Relaxed structures: SrLaAgSTe2

Films of SrLaAgSTe2 with (010) faces were cut to different thicknesses. Each has the bulk's composition, and bare surfaces. Indices refer to the conventional cell of the ordered crystal (Cmcm). The in-plane lattice was held at the bulk's, and all atoms relaxed.

SrLaAgSTe2 (Cmcm), relaxed in r2SCAN+D3(BJ)-ATM:
{"group": "Cmcm", "cell": {"a": 4.441, "b": 14.546, "c": 10.897}, "sites": [["Ag", "4c", 0, 0.4805, 0.75], ["La", "4a", 0, 0, 0], ["S", "4c", 0, 0.0779, 0.75], ["Sr", "4c", 0, 0.2744, 0.25], ["Te", "8f", 0, 0.3485, 0.5644]]}

The (010) surface of SrLaAgSTe2 (Cmcm), 7.2 Å film, relaxed in HSE06:
12
Lattice="10.9323 0 0 0 4.463 0 0 0 19.4514" pbc="T T F"
Sr 2.733 0 7.257
Te 5.828 0 7.381
Te 10.571 0 7.381
Ag 8.199 0 8.67
S 2.733 2.231 9.039
La 0 2.231 9.726
La 5.466 2.231 9.726
S 8.199 2.231 10.412
Ag 2.733 0 10.781
Te 0.361 0 12.071
Te 5.105 0 12.071
Sr 8.199 0 12.194

The (010) surface of SrLaAgSTe2 (Cmcm), 7.2 Å film, relaxed in PBEsol:
12
Lattice="10.7832 0 0 0 4.3748 0 0 0 19.4514" pbc="T T F"
Sr 2.696 0 7.247
Te 5.79 0 7.393
Te 10.385 0 7.393
Ag 8.087 0 8.808
S 2.696 2.187 9.038
La 0 2.187 9.726
La 5.392 2.187 9.726
S 8.087 2.187 10.414
Ag 2.696 0 10.644
Te 0.398 0 12.058
Te 4.994 0 12.058
Sr 8.087 0 12.205

The (010) surface of SrLaAgSTe2 (Cmcm), 7.2 Å film, relaxed in r2SCAN:
12
Lattice="10.9556 0 0 0 4.4686 0 0 0 19.4514" pbc="T T F"
Sr 2.739 0 7.244
Te 5.855 0 7.378
Te 10.578 0 7.378
Ag 8.217 0 8.704
S 2.739 2.234 9.035
La 0 2.234 9.726
La 5.478 2.234 9.726
S 8.217 2.234 10.417
Ag 2.739 0 10.747
Te 0.378 0 12.073
Te 5.1 0 12.073
Sr 8.217 0 12.207

The (010) surface of SrLaAgSTe2 (Cmcm), 7.2 Å film, relaxed in r2SCAN+D3(BJ)-ATM:
12
Lattice="10.8972 0 0 0 4.4416 0 0 0 19.4514" pbc="T T F"
Sr 2.724 0 7.222
Te 5.835 0 7.377
Te 10.511 0 7.377
Ag 8.173 0 8.742
S 2.724 2.221 9.02
La 0 2.221 9.726
La 5.449 2.221 9.726
S 8.173 2.221 10.432
Ag 2.724 0 10.71
Te 0.386 0 12.075
Te 5.062 0 12.075
Sr 8.173 0 12.229

The (010) surface of SrLaAgSTe2 (Cmcm), 14.4 Å film, relaxed in HSE06:
24
Lattice="10.9323 0 0 0 4.463 0 0 0 26.6357" pbc="T T F"
Sr 2.733 0 6.991
Te 5.914 0 7.356
Te 10.485 0 7.356
S 2.733 2.231 8.728
Ag 8.199 0 8.951
La 5.513 2.231 9.625
La 10.885 2.231 9.625
Ag 2.733 0 10.217
S 8.199 2.231 10.611
Te 0.624 0 11.92
Te 4.843 0 11.92
Sr 8.199 0 12.883
Sr 2.733 2.231 13.753
Te 6.09 2.231 14.716
Te 10.309 2.231 14.716
S 2.733 0 16.025
Ag 8.199 2.231 16.418
La 0.047 0 17.011
La 5.419 0 17.011
Ag 2.733 2.231 17.685
S 8.199 0 17.907
Te 0.448 2.231 19.28
Te 5.019 2.231 19.28
Sr 8.199 2.231 19.645

The (010) surface of SrLaAgSTe2 (Cmcm), 14.4 Å film, relaxed in PBEsol:
24
Lattice="10.7832 0 0 0 4.3748 0 0 0 26.6357" pbc="T T F"
Sr 2.696 0 7.053
Te 5.869 0 7.434
Te 10.306 0 7.434
S 2.696 2.187 8.796
Ag 8.087 0 9.099
La 5.432 2.187 9.689
La 10.743 2.187 9.689
Ag 2.696 0 10.229
S 8.087 2.187 10.664
Te 0.648 0 11.981
Te 4.743 0 11.981
Sr 8.087 0 12.893
Sr 2.696 2.187 13.743
Te 6.04 2.187 14.655
Te 10.135 2.187 14.655
S 2.696 0 15.971
Ag 8.087 2.187 16.407
La 0.04 0 16.947
La 5.352 0 16.947
Ag 2.696 2.187 17.537
S 8.087 0 17.84
Te 0.477 2.187 19.201
Te 4.914 2.187 19.201
Sr 8.087 2.187 19.583

The (010) surface of SrLaAgSTe2 (Cmcm), 14.4 Å film, relaxed in r2SCAN:
24
Lattice="10.9556 0 0 0 4.4686 0 0 0 26.6357" pbc="T T F"
Sr 2.739 0 6.976
Te 5.942 0 7.343
Te 10.491 0 7.343
S 2.739 2.234 8.721
Ag 8.217 0 8.968
La 5.528 2.234 9.615
La 10.905 2.234 9.615
Ag 2.739 0 10.199
S 8.217 2.234 10.618
Te 0.635 0 11.91
Te 4.843 0 11.91
Sr 8.217 0 12.887
Sr 2.739 2.234 13.749
Te 6.112 2.234 14.726
Te 10.321 2.234 14.726
S 2.739 0 16.018
Ag 8.217 2.234 16.437
La 0.05 0 17.021
La 5.428 0 17.021
Ag 2.739 2.234 17.667
S 8.217 0 17.915
Te 0.465 2.234 19.292
Te 5.013 2.234 19.292
Sr 8.217 2.234 19.659

The (010) surface of SrLaAgSTe2 (Cmcm), 14.4 Å film, relaxed in r2SCAN+D3(BJ)-ATM:
24
Lattice="10.8972 0 0 0 4.4416 0 0 0 26.6357" pbc="T T F"
Sr 2.724 0 6.986
Te 5.921 0 7.363
Te 10.425 0 7.363
S 2.724 2.221 8.737
Ag 8.173 0 9.017
La 5.499 2.221 9.636
La 10.847 2.221 9.636
Ag 2.724 0 10.208
S 8.173 2.221 10.653
Te 0.633 0 11.927
Te 4.815 0 11.927
Sr 8.173 0 12.904
Sr 2.724 2.221 13.732
Te 6.082 2.221 14.709
Te 10.264 2.221 14.709
S 2.724 0 15.983
Ag 8.173 2.221 16.428
La 0.05 0 17
La 5.399 0 17
Ag 2.724 2.221 17.619
S 8.173 0 17.899
Te 0.472 2.221 19.272
Te 4.976 2.221 19.272
Sr 8.173 2.221 19.65

The (010) surface of SrLaAgSTe2 (Cmcm), 21.6 Å film, relaxed in HSE06:
36
Lattice="10.9323 0 0 0 4.463 0 0 0 33.8199" pbc="T T F"
Sr 2.733 0 6.956
Te 5.913 0 7.294
Te 10.485 0 7.294
S 2.733 2.231 8.699
Ag 8.199 0 8.891
La 5.522 2.231 9.564
La 10.877 2.231 9.564
Ag 2.733 0 10.198
S 8.199 2.231 10.548
Te 0.593 0 11.865
Te 4.873 0 11.865
Sr 8.199 0 12.839
Sr 2.733 2.231 13.615
Te 6.187 2.231 14.713
Te 10.211 2.231 14.713
S 2.733 0 15.759
Ag 8.199 2.231 16.645
La 0 0 16.91
La 5.466 0 16.91
Ag 2.733 2.231 17.175
S 8.199 0 18.061
Te 0.721 2.231 19.107
Te 4.745 2.231 19.107
Sr 8.199 2.231 20.205
Sr 2.733 0 20.981
Te 6.059 0 21.955
Te 10.339 0 21.955
S 2.733 2.231 23.272
Ag 8.199 0 23.622
La 0.056 2.231 24.256
La 5.41 2.231 24.256
Ag 2.733 0 24.929
S 8.199 2.231 25.121
Te 0.447 0 26.526
Te 5.019 0 26.526
Sr 8.199 0 26.863

The (010) surface of SrLaAgSTe2 (Cmcm), 21.6 Å film, relaxed in PBEsol:
36
Lattice="10.7832 0 0 0 4.3748 0 0 0 33.8199" pbc="T T F"
Sr 2.696 0 7.078
Te 5.868 0 7.431
Te 10.307 0 7.431
S 2.696 2.187 8.827
Ag 8.087 0 9.096
La 5.439 2.187 9.687
La 10.736 2.187 9.687
Ag 2.696 0 10.269
S 8.087 2.187 10.663
Te 0.614 0 11.984
Te 4.778 0 11.984
Sr 8.087 0 12.897
Sr 2.696 2.187 13.669
Te 6.123 2.187 14.714
Te 10.052 2.187 14.714
S 2.696 0 15.781
Ag 8.087 2.187 16.658
La 0 0 16.91
La 5.392 0 16.91
Ag 2.696 2.187 17.162
S 8.087 0 18.039
Te 0.732 2.187 19.106
Te 4.66 2.187 19.106
Sr 8.087 2.187 20.151
Sr 2.696 0 20.923
Te 6.005 0 21.836
Te 10.169 0 21.836
S 2.696 2.187 23.157
Ag 8.087 0 23.551
La 0.048 2.187 24.132
La 5.344 2.187 24.132
Ag 2.696 0 24.724
S 8.087 2.187 24.993
Te 0.477 0 26.389
Te 4.915 0 26.389
Sr 8.087 0 26.742

The (010) surface of SrLaAgSTe2 (Cmcm), 21.6 Å film, relaxed in r2SCAN:
36
Lattice="10.9556 0 0 0 4.4686 0 0 0 33.8199" pbc="T T F"
Sr 2.739 0 6.931
Te 5.941 0 7.271
Te 10.492 0 7.271
S 2.739 2.234 8.681
Ag 8.217 0 8.898
La 5.536 2.234 9.544
La 10.897 2.234 9.544
Ag 2.739 0 10.168
S 8.217 2.234 10.544
Te 0.605 0 11.845
Te 4.873 0 11.845
Sr 8.217 0 12.828
Sr 2.739 2.234 13.606
Te 6.209 2.234 14.712
Te 10.224 2.234 14.712
S 2.739 0 15.754
Ag 8.217 2.234 16.654
La 0 0 16.91
La 5.478 0 16.91
Ag 2.739 2.234 17.166
S 8.217 0 18.066
Te 0.732 2.234 19.108
Te 4.746 2.234 19.108
Sr 8.217 2.234 20.214
Sr 2.739 0 20.991
Te 6.083 0 21.975
Te 10.351 0 21.975
S 2.739 2.234 23.275
Ag 8.217 0 23.652
La 0.058 2.234 24.276
La 5.42 2.234 24.276
Ag 2.739 0 24.922
S 8.217 2.234 25.139
Te 0.463 0 26.549
Te 5.014 0 26.549
Sr 8.217 0 26.889

The (010) surface of SrLaAgSTe2 (Cmcm), 21.6 Å film, relaxed in r2SCAN+D3(BJ)-ATM:
36
Lattice="10.8972 0 0 0 4.4416 0 0 0 33.8199" pbc="T T F"
Sr 2.724 0 6.965
Te 5.92 0 7.316
Te 10.426 0 7.316
S 2.724 2.221 8.721
Ag 8.173 0 8.969
La 5.506 2.221 9.59
La 10.84 2.221 9.59
Ag 2.724 0 10.202
S 8.173 2.221 10.603
Te 0.604 0 11.888
Te 4.845 0 11.888
Sr 8.173 0 12.864
Sr 2.724 2.221 13.617
Te 6.176 2.221 14.715
Te 10.17 2.221 14.715
S 2.724 0 15.751
Ag 8.173 2.221 16.658
La 0 0 16.91
La 5.449 0 16.91
Ag 2.724 2.221 17.162
S 8.173 0 18.069
Te 0.728 2.221 19.105
Te 4.721 2.221 19.105
Sr 8.173 2.221 20.203
Sr 2.724 0 20.956
Te 6.052 0 21.932
Te 10.293 0 21.932
S 2.724 2.221 23.217
Ag 8.173 0 23.618
La 0.057 2.221 24.23
La 5.391 2.221 24.23
Ag 2.724 0 24.851
S 8.173 2.221 25.099
Te 0.471 0 26.504
Te 4.977 0 26.504
Sr 8.173 0 26.855
